Crystal record: RuTeCl (P-1)

This crystal was modelled from RhTeCl (C2/m) by replacing Rh by Ru, then rearranging the Cl and Te atoms into a pattern of space group P-1.

Method
VASP relaxed the cell in r2SCAN+rVV10, with PBE PAW potentials (Cl, Ru_pv, Te), a 450 eV cutoff, Gaussian smearing of 0.1 eV. That geometry also served for the hybrid HSE06 (VASP). A copy was also relaxed with rev-vdW-DF2 (VASP).

Computing times, on virtual CPUs of a shared Intel Xeon server
Method | k-points | One run
r2SCAN+rVV10 (VASP) | 6×6×5 | 4.3 min on 16 CPUs
rev-vdW-DF2 (VASP) | 6×6×5 | 2.1 min on 12 CPUs
HSE06 (VASP) | 4×3×3 | 31 min on 16 CPUs
One run is the wall time to compute the 12-atom cell from scratch, at fixed geometry with those k-points, plus any analysis of its bands, orbitals and charges, which differs between methods.

The cell's proportions changed by 24% as it relaxed. Spin-orbit coupling is left out of the properties listed below, though the crystal holds Te.

Properties
Property | r2SCAN+rVV10 | HSE06 | rev-vdW-DF2
Band gap (eV) | 0.26 | 0.71 | 0.11
Formation energy (eV/atom) | −0.332 | n/a | −0.233
Volume per atom (Å³) | 23.23 | n/a | 22.98

Stability
In r2SCAN+rVV10 another ordering, of space group P-1, lies 55 meV/atom lower.

Structure
The crystal is triclinic (P-1). Its primitive cell in fractional coordinates:
a, b, c = 6.828, 6.86, 6.766 Å; α, β, γ = 91.5°, 100.25°, 115.85°
Cl 0.3053 0.5294 0.0865
Cl 0.6947 0.4706 0.9135
Cl 0.7354 0.0302 0.6768
Cl 0.2646 0.9698 0.3232
Te 0.2332 0.4283 0.5603
Te 0.7668 0.5717 0.4397
Te 0.7377 0.0346 0.1723
Te 0.2623 0.9654 0.8277
Ru 0.504 0.2481 0.1631
Ru 0.4887 0.243 0.5878
Ru 0.496 0.7519 0.8369
Ru 0.5113 0.757 0.4122